Relaxed structures: HfTi2GeO8

In HfTi2GeO8, every Ti atom was replaced by Si, Zr or Sn. Each began in the structure of HfTi2GeO8, and the atoms and the lattice relaxed within its symmetry.

HfTi2GeO8 (Cmm2), relaxed in r2SCAN:
{"group": "Cmm2", "cell": {"a": 6.484, "b": 6.556, "c": 6.024}, "sites": [["Ge", "2b", 0, 0.5, 0.5038], ["Hf", "2a", 0, 0, 0.2514], ["O", "4d", 0.1992, 0, 0.9862], ["O", "4d", 0.2058, 0, 0.5128], ["O", "4e", 0, 0.3071, 0.7444], ["O", "4e", 0, 0.316, 0.2594], ["Ti", "2a", 0, 0, 0.7474], ["Ti", "2b", 0, 0.5, 0.9917]]}

HfTi2GeO8 (Cmm2), relaxed in r2SCAN+D3(BJ):
{"group": "Cmm2", "cell": {"a": 6.467, "b": 6.538, "c": 6.015}, "sites": [["Ge", "2b", 0, 0.5, 0.5041], ["Hf", "2a", 0, 0, 0.2513], ["O", "4d", 0.1994, 0, 0.9861], ["O", "4d", 0.206, 0, 0.5128], ["O", "4e", 0, 0.3068, 0.7443], ["O", "4e", 0, 0.3159, 0.2594], ["Ti", "2a", 0, 0, 0.7473], ["Ti", "2b", 0, 0.5, 0.992]]}

HfZr2GeO8 (Cmm2), relaxed in r2SCAN:
{"group": "Cmm2", "cell": {"a": 6.7, "b": 6.715, "c": 6.33}, "sites": [["Ge", "2b", 0, 0.5, 0.4991], ["Hf", "2a", 0, 0, 0.2578], ["O", "4d", 0.1924, 0, 0.0022], ["O", "4d", 0.211, 0, 0.4985], ["O", "4e", 0, 0.3115, 0.2706], ["O", "4e", 0, 0.3129, 0.7287], ["Zr", "2a", 0, 0, 0.7426], ["Zr", "2b", 0, 0.5, 0.0005]]}

HfZr2GeO8 (Cmm2), relaxed in PBEsol:
{"group": "Cmm2", "cell": {"a": 6.695, "b": 6.708, "c": 6.314}, "sites": [["Ge", "2b", 0, 0.5, 0.4992], ["Hf", "2a", 0, 0, 0.2572], ["O", "4d", 0.1927, 0, 0.0019], ["O", "4d", 0.2097, 0, 0.4989], ["O", "4e", 0, 0.3112, 0.2692], ["O", "4e", 0, 0.3123, 0.73], ["Zr", "2a", 0, 0, 0.7433], ["Zr", "2b", 0, 0.5, 0.0003]]}

HfSn2GeO8 (Cmm2), relaxed in r2SCAN+D3(BJ):
{"group": "Cmm2", "cell": {"a": 6.604, "b": 6.645, "c": 6.247}, "sites": [["Ge", "2b", 0, 0.5, 0.5012], ["Hf", "2a", 0, 0, 0.2578], ["O", "4d", 0.194, 0, 0.9975], ["O", "4d", 0.2114, 0, 0.4993], ["O", "4e", 0, 0.3108, 0.7342], ["O", "4e", 0, 0.3127, 0.2683], ["Sn", "2a", 0, 0, 0.7426], ["Sn", "2b", 0, 0.5, 0.9999]]}

HfZr2GeO8 (Cmm2), held on the lattice of HfTi2GeO8, relaxed in r2SCAN:
{"group": "Cmm2", "cell": {"a": 6.484, "b": 6.557, "c": 6.024}, "sites": [["Ge", "2b", 0, 0.5, 0.4989], ["Hf", "2a", 0, 0, 0.2581], ["O", "4d", 0.1944, 0, 0.0021], ["O", "4d", 0.2167, 0, 0.4988], ["O", "4e", 0, 0.3084, 0.271], ["O", "4e", 0, 0.3097, 0.728], ["Zr", "2a", 0, 0, 0.743], ["Zr", "2b", 0, 0.5, 0]]}

HfZr2GeO8 (Cmm2), held on the lattice of HfTi2GeO8, relaxed in PBEsol:
{"group": "Cmm2", "cell": {"a": 6.487, "b": 6.554, "c": 6.012}, "sites": [["Ge", "2b", 0, 0.5, 0.4989], ["Hf", "2a", 0, 0, 0.2576], ["O", "4d", 0.1948, 0, 0.0019], ["O", "4d", 0.2157, 0, 0.4992], ["O", "4e", 0, 0.3081, 0.2699], ["O", "4e", 0, 0.3091, 0.729], ["Zr", "2a", 0, 0, 0.7437], ["Zr", "2b", 0, 0.5, 0.9998]]}
